Relaxed structures: TaWAs2

Biaxial strain was applied to TaWAs2 in the (100) plane. Positive strain is tensile. Indices refer to the conventional cell of the ordered crystal (Pmm2). On the hexagonal axes of the simpler crystal in which Ta and W aren't told apart, (100) is of the type {11-20}. The atoms and the rest of the lattice relaxed, so that the only stress is the imposed one.

TaWAs2 (Pmm2), relaxed in r2SCAN (our DFT code):
{"group": "Pmm2", "cell": {"a": 3.376, "b": 3.388, "c": 5.851}, "sites": [["As", "1a", 0, 0, 0.6705], ["As", "1c", 0.5, 0, 0.1623], ["Ta", "1d", 0.5, 0.5, 0.4988], ["W", "1b", 0, 0.5, 0.0018]]}

TaWAs2 (Pmm2), relaxed in optB88-vdW (CP2K):
{"group": "Pmm2", "cell": {"a": 3.403, "b": 3.43, "c": 5.9}, "sites": [["As", "1a", 0, 0, 0.6697], ["As", "1c", 0.5, 0, 0.1632], ["Ta", "1d", 0.5, 0.5, 0.4988], ["W", "1b", 0, 0.5, 0.0016]]}

TaWAs2 (Pmm2), -1.2% biaxial strain in the (100) plane, relaxed in r2SCAN (our DFT code):
{"group": "Pmm2", "cell": {"a": 3.348, "b": 3.412, "c": 5.781}, "sites": [["As", "1a", 0, 0, 0.3308], ["As", "1b", 0, 0.5, 0.8389], ["Ta", "1d", 0.5, 0.5, 0.4999], ["W", "1c", 0.5, 0, 0.9971]]}

TaWAs2 (Pmm2), -1.2% biaxial strain in the (100) plane, relaxed in PBEsol (our DFT code):
{"group": "Pmm2", "cell": {"a": 3.352, "b": 3.382, "c": 5.723}, "sites": [["As", "1a", 0, 0, 0.3314], ["As", "1b", 0, 0.5, 0.8385], ["Ta", "1d", 0.5, 0.5, 0.4994], ["W", "1c", 0.5, 0, 0.9974]]}

TaWAs2 (Pmm2), -2.4% biaxial strain in the (100) plane, relaxed in r2SCAN (our DFT code):
{"group": "Pmm2", "cell": {"a": 3.308, "b": 3.453, "c": 5.71}, "sites": [["As", "1a", 0, 0, 0.3324], ["As", "1b", 0, 0.5, 0.8402], ["Ta", "1d", 0.5, 0.5, 0.4982], ["W", "1c", 0.5, 0, 0.9958]]}

TaWAs2 (Pmm2), -2.4% biaxial strain in the (100) plane, relaxed in PBEsol (our DFT code):
{"group": "Pmm2", "cell": {"a": 3.312, "b": 3.427, "c": 5.654}, "sites": [["As", "1a", 0, 0, 0.3332], ["As", "1b", 0, 0.5, 0.84], ["Ta", "1d", 0.5, 0.5, 0.4975], ["W", "1c", 0.5, 0, 0.9959]]}

TaWAs2 (Pmm2), -3.6% biaxial strain in the (100) plane, relaxed in r2SCAN (our DFT code):
{"group": "Pmm2", "cell": {"a": 3.267, "b": 3.501, "c": 5.64}, "sites": [["As", "1a", 0, 0, 0.3343], ["As", "1b", 0, 0.5, 0.8418], ["Ta", "1d", 0.5, 0.5, 0.4962], ["W", "1c", 0.5, 0, 0.9944]]}

TaWAs2 (Pmm2), -3.6% biaxial strain in the (100) plane, relaxed in PBEsol (our DFT code):
{"group": "Pmm2", "cell": {"a": 3.271, "b": 3.479, "c": 5.584}, "sites": [["As", "1a", 0, 0, 0.3353], ["As", "1b", 0, 0.5, 0.8418], ["Ta", "1d", 0.5, 0.5, 0.4953], ["W", "1c", 0.5, 0, 0.9942]]}

TaWAs2 (Pmm2), -3.6% biaxial strain in the (100) plane, relaxed in optB88-vdW (CP2K):
{"group": "Pmm2", "cell": {"a": 3.306, "b": 3.537, "c": 5.688}, "sites": [["As", "1a", 0, 0, 0.3352], ["As", "1b", 0, 0.5, 0.8413], ["Ta", "1d", 0.5, 0.5, 0.4959], ["W", "1c", 0.5, 0, 0.9943]]}

TaWAs2 (Pmm2), -3.6% biaxial strain in the (100) plane, other dimensions held, relaxed in r2SCAN (our DFT code):
{"group": "Pmm2", "cell": {"a": 3.267, "b": 3.376, "c": 5.64}, "sites": [["As", "1a", 0, 0, 0.3321], ["As", "1b", 0, 0.5, 0.8396], ["Ta", "1d", 0.5, 0.5, 0.4986], ["W", "1c", 0.5, 0, 0.9964]]}

TaWAs2 (Pmm2), -3.6% biaxial strain in the (100) plane, other dimensions held, relaxed in PBEsol (our DFT code):
{"group": "Pmm2", "cell": {"a": 3.271, "b": 3.344, "c": 5.584}, "sites": [["As", "1a", 0, 0, 0.3328], ["As", "1b", 0, 0.5, 0.8392], ["Ta", "1d", 0.5, 0.5, 0.4981], ["W", "1c", 0.5, 0, 0.9966]]}
